Crystal record: Pd8In3Sn (P-6m2)

Pd8In3Sn was derived from Ni8In3Bi (P-6m2; itself made from Ni2In by substitution) by replacing Ni by Pd, then replacing Bi by Sn.

The geometry is from PBE (VASP, 450 eV cutoff) under symmetry constraints. Values from the machine-learned potential MACE-MPA-0 and LAK (VASP) follow a separate relaxation.

Computing times, on virtual CPUs of a shared server
Method | k-points | One run
PBE (VASP) | 7×7×3 | 1.7 min on 2 CPUs
LAK (VASP) | 7×7×3 | 2.7 min on 12 CPUs
MACE-MPA-0 | n/a | under 1 s on 1 CPU
One run is the wall time to compute the 12-atom cell from scratch, at fixed geometry with those k-points, plus any analysis of its bands, orbitals and charges, which differs between methods.

A machine-learned potential finds that this structure, once disturbed, distorts and gains at least 28 meV per atom. The density of states is a broadened average over interpolated bands, and can be 20% or more from the value at the Fermi level itself.

data_Pd8In3Sn
_symmetry_space_group_name_H-M 'P-6m2'
_symmetry_Int_Tables_number 187
_cell_length_a 4.573
_cell_length_b 4.573
_cell_length_c 11.376
_cell_angle_alpha 90
_cell_angle_beta 90
_cell_angle_gamma 120
loop_
_atom_site_label
_atom_site_fract_x
_atom_site_fract_y
_atom_site_fract_z
Pd1 0 0 0.1244
Pd2 0.6667 0.3333 0.2458
Pd3 0.3333 0.6667 0
Pd4 0 0 0.3749
Pd5 0.3333 0.6667 0.5
In1 0.3333 0.6667 0.2534
In2 0.6667 0.3333 0.5
Sn1 0.6667 0.3333 0

Formation energy (eV/atom): PBE gives −0.488, MACE-MPA-0 gives −0.503
Volume per atom (Å³): PBE gives 17.17, MACE-MPA-0 gives 17.29, LAK gives 18.02
Bulk modulus (GPa): MACE-MPA-0 gives 120
Density of states within 0.4 eV of E_F (states/eV per atom): PBE gives 0.40, LAK gives 0.39

It has no band gap in PBE, and the states at the Fermi level are mainly Pd d.

At 0 K, MACE-MPA-0 finds a vibration that is very soft or unstable.